Relaxed structures: Sc5HfZn6

Films of Sc5HfZn6 with (010) faces were cut to different thicknesses. Each has the bulk's composition, and bare surfaces. Indices refer to the conventional cell of the ordered crystal (Cmmm). On the cubic axes of the simpler crystal in which Sc and Hf aren't told apart, (010) is of the type {110}. The in-plane lattice was held at the bulk's, and all atoms relaxed.

Sc5HfZn6 (Cmmm), relaxed in PBEsol:
{"group": "Cmmm", "cell": {"a": 4.656, "b": 14.002, "c": 6.571}, "sites": [["Hf", "2d", 0, 0, 0.5], ["Sc", "2a", 0, 0, 0], ["Sc", "4i", 0, 0.332, 0], ["Sc", "4j", 0, 0.3333, 0.5], ["Zn", "4l", 0, 0.5, 0.2502], ["Zn", "8n", 0, 0.1653, 0.2518]]}

The (010) surface of Sc5HfZn6 (Cmmm), 7.0 Å film, relaxed in r2SCAN:
12
Lattice="6.6338 0 0 0 4.694 0 0 0 17.6898" pbc="T T F"
Sc 0 0 6.426
Sc 3.317 0 6.563
Zn 1.678 2.347 6.574
Zn 4.956 2.347 6.574
Zn 1.581 0 8.845
Zn 5.052 0 8.845
Sc 0 2.347 8.845
Hf 3.317 2.347 8.845
Sc 3.317 0 11.127
Zn 1.678 2.347 11.116
Zn 4.956 2.347 11.116
Sc 0 0 11.264

The (010) surface of Sc5HfZn6 (Cmmm), 7.0 Å film, relaxed in PBEsol:
12
Lattice="6.5706 0 0 0 4.6558 0 0 0 17.6898" pbc="T T F"
Sc 0 0 6.45
Sc 3.285 0 6.597
Zn 1.654 2.328 6.591
Zn 4.917 2.328 6.591
Zn 1.559 0 8.845
Zn 5.012 0 8.845
Sc 0 2.328 8.845
Hf 3.285 2.328 8.845
Sc 3.285 0 11.092
Zn 1.654 2.328 11.099
Zn 4.917 2.328 11.099
Sc 0 0 11.24

The (010) surface of Sc5HfZn6 (Cmmm), 14.0 Å film, relaxed in r2SCAN:
24
Lattice="6.6338 0 0 0 4.694 0 0 0 24.672" pbc="T T F"
Sc 0 0 6.42
Sc 3.317 0 6.46
Zn 1.701 2.347 6.548
Zn 4.933 2.347 6.548
Zn 1.637 0 8.788
Zn 4.997 0 8.788
Sc 0 2.347 8.818
Hf 3.317 2.347 8.84
Sc 3.317 0 11.133
Zn 1.663 2.347 11.134
Zn 4.971 2.347 11.134
Sc 0 0 11.164
Zn 1.663 0 13.538
Zn 4.971 0 13.538
Sc 0 2.347 13.508
Sc 3.317 2.347 13.539
Hf 3.317 0 15.832
Sc 0 0 15.854
Zn 1.637 2.347 15.884
Zn 4.997 2.347 15.884
Zn 1.701 0 18.124
Zn 4.933 0 18.124
Sc 3.317 2.347 18.212
Sc 0 2.347 18.252

The (010) surface of Sc5HfZn6 (Cmmm), 14.0 Å film, relaxed in PBEsol:
24
Lattice="6.5706 0 0 0 4.6558 0 0 0 24.672" pbc="T T F"
Sc 0 0 6.473
Sc 3.285 0 6.518
Zn 1.661 2.328 6.603
Zn 4.91 2.328 6.603
Zn 1.614 0 8.811
Zn 4.956 0 8.811
Sc 0 2.328 8.868
Hf 3.285 2.328 8.867
Sc 3.285 0 11.128
Sc 0 0 11.172
Zn 1.656 2.328 11.164
Zn 4.914 2.328 11.164
Zn 1.656 0 13.508
Zn 4.914 0 13.508
Sc 0 2.328 13.5
Sc 3.285 2.328 13.544
Sc 0 0 15.804
Hf 3.285 0 15.805
Zn 1.614 2.328 15.861
Zn 4.956 2.328 15.861
Zn 1.661 0 18.069
Zn 4.91 0 18.069
Sc 0 2.328 18.199
Sc 3.285 2.328 18.154

The (010) surface of Sc5HfZn6 (Cmmm), 20.9 Å film, relaxed in r2SCAN:
36
Lattice="6.6338 0 0 0 4.694 0 0 0 31.6541" pbc="T T F"
Sc 0 0 6.381
Sc 3.317 0 6.431
Zn 1.707 2.347 6.515
Zn 4.927 2.347 6.515
Zn 1.632 0 8.751
Zn 5.002 0 8.751
Sc 0 2.347 8.774
Hf 3.317 2.347 8.809
Sc 0 0 11.138
Sc 3.317 0 11.098
Zn 1.65 2.347 11.101
Zn 4.984 2.347 11.101
Zn 1.677 0 13.5
Zn 4.957 0 13.5
Sc 0 2.347 13.468
Sc 3.317 2.347 13.469
Sc 0 0 15.827
Hf 3.317 0 15.827
Zn 1.671 2.347 15.827
Zn 4.963 2.347 15.827
Zn 1.677 0 18.154
Zn 4.957 0 18.154
Sc 0 2.347 18.186
Sc 3.317 2.347 18.185
Sc 0 0 20.516
Sc 3.317 0 20.556
Zn 1.65 2.347 20.553
Zn 4.984 2.347 20.553
Hf 3.317 2.347 22.846
Zn 1.632 0 22.903
Zn 5.002 0 22.903
Sc 0 2.347 22.88
Zn 1.707 2.347 25.139
Zn 4.927 2.347 25.139
Sc 3.317 0 25.223
Sc 0 0 25.274

The (010) surface of Sc5HfZn6 (Cmmm), 20.9 Å film, relaxed in PBEsol:
36
Lattice="6.5706 0 0 0 4.6558 0 0 0 31.6541" pbc="T T F"
Sc 0 0 6.465
Sc 3.285 0 6.518
Zn 1.67 2.328 6.594
Zn 4.901 2.328 6.594
Zn 1.612 0 8.809
Zn 4.959 0 8.809
Sc 0 2.328 8.845
Hf 3.285 2.328 8.864
Sc 3.285 0 11.129
Sc 0 0 11.175
Zn 1.638 2.328 11.151
Zn 4.932 2.328 11.151
Zn 1.66 0 13.51
Zn 4.91 0 13.51
Sc 0 2.328 13.49
Sc 3.285 2.328 13.495
Sc 0 0 15.827
Hf 3.285 0 15.827
Zn 1.651 2.328 15.827
Zn 4.919 2.328 15.827
Zn 1.66 0 18.144
Zn 4.91 0 18.144
Sc 0 2.328 18.164
Sc 3.285 2.328 18.159
Sc 0 0 20.48
Sc 3.285 0 20.525
Zn 1.638 2.328 20.503
Zn 4.932 2.328 20.503
Zn 1.612 0 22.845
Zn 4.959 0 22.845
Sc 0 2.328 22.809
Hf 3.285 2.328 22.79
Sc 3.285 0 25.136
Zn 1.67 2.328 25.061
Zn 4.901 2.328 25.061
Sc 0 0 25.189
